Relaxed structures: Ti2PdZn

In Ti2PdZn, one Ti atom in 18 was replaced by Mg or Zr. All runs used one cell of 36 atoms, in which the atoms and the lattice relaxed.

Ti2PdZn (I4/mmm), relaxed in r2SCAN (VASP):
{"group": "I4/mmm", "cell": {"a": 3.898, "c": 8.042}, "sites": [["Pd", "2a", 0, 0, 0], ["Ti", "4d", 0, 0.5, 0.25], ["Zn", "2b", 0, 0, 0.5]]}

Ti2PdZn (I4/mmm), relaxed in SOGGA (VASP):
{"group": "I4/mmm", "cell": {"a": 3.829, "c": 8.033}, "sites": [["Pd", "2a", 0, 0, 0], ["Ti", "4d", 0, 0.5, 0.25], ["Zn", "2b", 0, 0, 0.5]]}

Mg substituting for Ti in Ti2PdZn (I4/mmm), 1 in 18, relaxed in r2SCAN (VASP):
{"group": "I-4m2", "cell": {"a": 11.782, "c": 7.965}, "sites": [["Mg", "2a", 0, 0, 0], ["Pd", "2d", 0, 0.5, 0.75], ["Pd", "8h", 0.1662, 0.3338, 0.25], ["Pd", "8i", 0, 0.1676, 0.7547], ["Ti", "2b", 0, 0, 0.5], ["Ti", "8g", 0.1633, 0.1633, 0.5], ["Ti", "8g", 0.1722, 0.1722, 0], ["Ti", "8i", 0, 0.3313, 0.5014], ["Ti", "8i", 0, 0.3348, 0.9978], ["Zn", "2c", 0, 0.5, 0.25], ["Zn", "8h", 0.1675, 0.3325, 0.75], ["Zn", "8i", 0, 0.1683, 0.2477]]}

Mg substituting for Ti in Ti2PdZn (I4/mmm), 1 in 18, relaxed in PBEsol (VASP):
{"group": "I-4m2", "cell": {"a": 11.609, "c": 7.978}, "sites": [["Mg", "2c", 0, 0.5, 0.25], ["Pd", "2a", 0, 0, 0], ["Pd", "8g", 0.1663, 0.1663, 0.5], ["Pd", "8i", 0, 0.3325, 0.0044], ["Ti", "2d", 0, 0.5, 0.75], ["Ti", "8h", 0.1628, 0.3372, 0.75], ["Ti", "8h", 0.1731, 0.3269, 0.25], ["Ti", "8i", 0, 0.1652, 0.248], ["Ti", "8i", 0, 0.1687, 0.751], ["Zn", "2b", 0, 0, 0.5], ["Zn", "8g", 0.1671, 0.1671, 0], ["Zn", "8i", 0, 0.332, 0.4976]]}

Mg substituting for Ti in Ti2PdZn (I4/mmm), 1 in 18, relaxed in SOGGA (VASP):
{"group": "I-4m2", "cell": {"a": 11.581, "c": 7.957}, "sites": [["Mg", "2a", 0, 0, 0], ["Pd", "2d", 0, 0.5, 0.75], ["Pd", "8h", 0.1663, 0.3337, 0.25], ["Pd", "8i", 0, 0.1674, 0.7538], ["Ti", "2b", 0, 0, 0.5], ["Ti", "8g", 0.163, 0.163, 0.5], ["Ti", "8g", 0.1727, 0.1727, 0], ["Ti", "8i", 0, 0.3315, 0.5011], ["Ti", "8i", 0, 0.3346, 0.9982], ["Zn", "2c", 0, 0.5, 0.25], ["Zn", "8h", 0.1671, 0.3329, 0.75], ["Zn", "8i", 0, 0.168, 0.2479]]}

Zr substituting for Ti in Ti2PdZn (I4/mmm), 1 in 18, relaxed in r2SCAN (VASP):
{"group": "I-4m2", "cell": {"a": 11.75, "c": 8.054}, "sites": [["Pd", "2d", 0, 0.5, 0.75], ["Pd", "8h", 0.1662, 0.3338, 0.25], ["Pd", "8i", 0, 0.1696, 0.7459], ["Ti", "2b", 0, 0, 0.5], ["Ti", "8g", 0.1665, 0.1665, 0.5], ["Ti", "8g", 0.1701, 0.1701, 0], ["Ti", "8i", 0, 0.332, 0.9996], ["Ti", "8i", 0, 0.3355, 0.5009], ["Zn", "2c", 0, 0.5, 0.25], ["Zn", "8h", 0.1663, 0.3337, 0.75], ["Zn", "8i", 0, 0.1699, 0.2531], ["Zr", "2a", 0, 0, 0]]}

Zr substituting for Ti in Ti2PdZn (I4/mmm), 1 in 18, relaxed in PBEsol (VASP):
{"group": "I-4m2", "cell": {"a": 11.571, "c": 8.066}, "sites": [["Pd", "2a", 0, 0, 0], ["Pd", "8g", 0.1663, 0.1663, 0.5], ["Pd", "8i", 0, 0.3306, 0.9962], ["Ti", "2d", 0, 0.5, 0.75], ["Ti", "8h", 0.1664, 0.3336, 0.75], ["Ti", "8h", 0.1702, 0.3298, 0.25], ["Ti", "8i", 0, 0.1647, 0.7506], ["Ti", "8i", 0, 0.1678, 0.2496], ["Zn", "2b", 0, 0, 0.5], ["Zn", "8g", 0.1664, 0.1664, 0], ["Zn", "8i", 0, 0.3305, 0.5029], ["Zr", "2c", 0, 0.5, 0.25]]}

Zr substituting for Ti in Ti2PdZn (I4/mmm), 1 in 18, relaxed in SOGGA (VASP):
{"group": "I-4m2", "cell": {"a": 11.542, "c": 8.044}, "sites": [["Pd", "2d", 0, 0.5, 0.75], ["Pd", "8h", 0.1663, 0.3337, 0.25], ["Pd", "8i", 0, 0.1693, 0.7462], ["Ti", "2b", 0, 0, 0.5], ["Ti", "8g", 0.1665, 0.1665, 0.5], ["Ti", "8g", 0.17, 0.17, 0], ["Ti", "8i", 0, 0.3321, 0.9998], ["Ti", "8i", 0, 0.3353, 0.5007], ["Zn", "2c", 0, 0.5, 0.25], ["Zn", "8h", 0.1665, 0.3335, 0.75], ["Zn", "8i", 0, 0.1694, 0.253], ["Zr", "2a", 0, 0, 0]]}
